Crystal record: BaGdCuTe3 (Cmcm)

The starting structure is Materials Project mp-1095273.

VASP relaxed the atoms and the lattice in PBE+U, with PBE PAW potentials (Cu, Te, Ba_sv_GW, Gd), a 520 eV cutoff, Gaussian smearing of 0.05 eV, U = 6 eV on Gd f and 5×5×2 k-points along the computed cell's own vectors. The spins are collinear and spin–orbit coupling is left out, so no moment has an orbital part. An atom's moment is the part within a sphere round it, so the atoms' moments needn't add up to the cell's. In a test, a search of spin orders like the one below ended with antiparallel spins for three in four known antiferromagnets, and with parallel ones for seven in eight ferromagnets.

Computing times, on virtual CPUs of a shared Intel Xeon server
Method | k-points | Work | Runs | Total CPU time
PBE+U (VASP) | 5×5×2 | 1 cell of 12 atoms, relaxed | 6 | 40 h
A total includes any relaxation, mostly from another method's geometry, and further runs for band edges, spin states, other properties or references, whose cells and meshes can differ.

The PBE+U formation energy is against the pure elements, each relaxed by the same method. It includes the fitted corrections of Wang et al. (2021) that the Materials Project uses: −0.422 eV for each Te. In a test on known compounds, such values lay typically 0.05 eV per atom from measured enthalpies, and over 0.18 in one case of ten. It doesn't show whether the crystal is stable against other compounds.

Net spin moment of the 12-atom cell: PBE+U gives 14.00 μB
Formation energy: PBE+U gives −1.462 eV/atom
Volume: PBE+U gives 32.18 Å³ per atom

In PBE+U the state given has parallel spins, and a gap at the computed k-points. Its spins started with sizes of 1 μB on Cu and 7 μB on Gd. The crystal was first relaxed from a start with parallel spins, and two other patterns of signs were then tried at that geometry. The first state is the one given. The nearest other had antiparallel spins that cancel, and lay within 1 meV per atom of Gd of it, above or below. So small a difference leaves the true order open. The relaxation kept the symmetry of the atoms and their starting spins. Any distortions of under 0.02 Å were then averaged out.

The crystal is orthorhombic, Cmcm (No. 63), with a = 4.468 Å, b = 14.974 Å, c = 11.546 Å. These and the sites are of the conventional cell, and the computed one has 12 atoms.

Element | Site | Position | Spin moment in PBE+U (μB)
Cu | 4c | 0, 0.5313, 1/4 | −0.01
Te | 8f | 0, 0.6373, 0.0643 | −0.02
Te | 4c | 0, 0.0719, 3/4 | −0.02
Ba | 4c | 0, 0.2494, 1/4 | 0.00
Gd | 4a | 0, 0, 0 | 6.88

The measured lattice constant a is 4.4204 Å at 100 K (Gunatilleke et al., 2023), while PBE+U gives 4.468 Å. The measured lattice constant c is 11.3601 Å at 100 K (Gunatilleke et al., 2023), while PBE+U gives 11.546 Å. The measured lattice constant b is 14.693 Å at 100 K (Gunatilleke et al., 2023), while PBE+U gives 14.974 Å.